Relaxed structures: Cs3Rb2CuSb2

In Cs3Rb2CuSb2, every Cu atom was replaced by Li, Ag or Au. Each began in the structure of Cs3Rb2CuSb2, and the atoms and the lattice relaxed within its symmetry.

Cs3Rb2CuSb2 (R-3m), relaxed in r2SCAN+D3(BJ)-ATM (our DFT code):
{"group": "R-3m", "cell": {"a": 6.3, "c": 28.791}, "sites": [["Cs", "3a", 0, 0, 0], ["Cs", "6c", 0, 0, 0.1416], ["Cu", "3b", 0, 0, 0.5], ["Rb", "6c", 0, 0, 0.2843], ["Sb", "6c", 0, 0, 0.4134]]}

Cs3Rb2CuSb2 (R-3m), relaxed in rev-vdW-DF2 (CP2K):
{"group": "R-3m", "cell": {"a": 6.348, "c": 29.208}, "sites": [["Cs", "3a", 0, 0, 0], ["Cs", "6c", 0, 0, 0.1409], ["Cu", "3b", 0, 0, 0.5], ["Rb", "6c", 0, 0, 0.2838], ["Sb", "6c", 0, 0, 0.4128]]}

Cs3Rb2LiSb2 (R-3m), relaxed in PBEsol (our DFT code):
{"group": "R-3m", "cell": {"a": 6.283, "c": 29.718}, "sites": [["Cs", "3a", 0, 0, 0], ["Cs", "6c", 0, 0, 0.1343], ["Li", "3b", 0, 0, 0.5], ["Rb", "6c", 0, 0, 0.2841], ["Sb", "6c", 0, 0, 0.4114]]}

Cs3Rb2LiSb2 (R-3m), relaxed in rev-vdW-DF2 (CP2K):
{"group": "R-3m", "cell": {"a": 6.388, "c": 30.051}, "sites": [["Cs", "3a", 0, 0, 0], ["Cs", "6c", 0, 0, 0.1358], ["Li", "3b", 0, 0, 0.5], ["Rb", "6c", 0, 0, 0.284], ["Sb", "6c", 0, 0, 0.4116]]}

Cs3Rb2AgSb2 (R-3m), relaxed in PBEsol (our DFT code):
{"group": "R-3m", "cell": {"a": 6.275, "c": 29.519}, "sites": [["Ag", "3b", 0, 0, 0.5], ["Cs", "3a", 0, 0, 0], ["Cs", "6c", 0, 0, 0.1359], ["Rb", "6c", 0, 0, 0.2838], ["Sb", "6c", 0, 0, 0.4097]]}

Cs3Rb2AgSb2 (R-3m), relaxed in rev-vdW-DF2 (CP2K):
{"group": "R-3m", "cell": {"a": 6.373, "c": 30.133}, "sites": [["Ag", "3b", 0, 0, 0.5], ["Cs", "3a", 0, 0, 0], ["Cs", "6c", 0, 0, 0.1364], ["Rb", "6c", 0, 0, 0.2833], ["Sb", "6c", 0, 0, 0.4091]]}

Cs3Rb2AuSb2 (R-3m), relaxed in r2SCAN+D3(BJ)-ATM (our DFT code):
{"group": "R-3m", "cell": {"a": 6.304, "c": 29.538}, "sites": [["Au", "3b", 0, 0, 0.5], ["Cs", "3a", 0, 0, 0], ["Cs", "6c", 0, 0, 0.1385], ["Rb", "6c", 0, 0, 0.2843], ["Sb", "6c", 0, 0, 0.4098]]}

Cs3Rb2AuSb2 (R-3m), relaxed in rev-vdW-DF2 (CP2K):
{"group": "R-3m", "cell": {"a": 6.352, "c": 29.911}, "sites": [["Au", "3b", 0, 0, 0.5], ["Cs", "3a", 0, 0, 0], ["Cs", "6c", 0, 0, 0.1379], ["Rb", "6c", 0, 0, 0.2831], ["Sb", "6c", 0, 0, 0.4092]]}
